Crystal record: Ga3B2As4Sb (Imm2)

This crystal was built from Ga3Al2As4Sb (Imm2; itself made from GaAs by substitution) by replacing Al by B.

How was it computed?
r2SCAN: meta-GGA DFT (our DFT code), gave the structure
PBEsol: plane-wave DFT (our DFT code), relaxed for itself
PET-OMat-S: machine-learned potential, relaxed for itself

Computing times, on virtual CPUs of a shared AMD EPYC server
Method | k-points | One run
r2SCAN (our DFT code) | 7×7×7 | 2.1 min on 1 CPU
PBEsol (our DFT code) | 7×7×7 | 1.9 min on 1 CPU
SCAN (VASP) | 7×7×7 | not given
HSE06 (our DFT code) | 7×7×7 | 2.1 min on 12 CPUs
PET-OMat-S | n/a | under 1 s on 1 CPU
One run is the wall time to compute the 10-atom cell from scratch, at fixed geometry with those k-points, plus any analysis of its bands, orbitals and charges, which differs between methods.

The hardness isn't simulated, but is estimated as 0.151 times the shear modulus, by Teter's empirical rule. In tests on known covalent crystals, that was typically within 20% of the measured hardness, and at times 50% off. It leaves out the hardening of real samples by alloying, dopants and other defects.

What does the calculation predict?
Formation energy (eV/atom): r2SCAN gives −0.078, PBEsol gives 0.021, PET-OMat-S gives 0.020
Volume per atom (Å³): r2SCAN gives 19.86, PBEsol gives 19.64, PET-OMat-S gives 20.50
Bulk modulus (GPa): PBEsol gives 84, PET-OMat-S gives 75
Vickers hardness estimate (GPa): PBEsol gives 7.6, PET-OMat-S gives 6.8

It has no band gap in r2SCAN.

What is known of its stability?
At 0 K, r2SCAN finds no imaginary vibration at the zone centre.

Where are the atoms?
data_Ga3B2As4Sb
_symmetry_space_group_name_H-M 'Imm2'
_symmetry_Int_Tables_number 44
_cell_length_a 3.791
_cell_length_b 3.807
_cell_length_c 27.523
_cell_angle_alpha 90
_cell_angle_beta 90
_cell_angle_gamma 90
loop_
_atom_site_label
_atom_site_fract_x
_atom_site_fract_y
_atom_site_fract_z
B1 0 0 0.2132
B2 0 0 0.7949
Ga1 0 0 0.997
Ga2 0 0 0.604
Ga3 0 0 0.3898
As1 0.5 0 0.2543
As2 0 0.5 0.3357
As3 0.5 0 0.4435
As4 0.5 0 0.051
Sb1 0 0.5 0.1666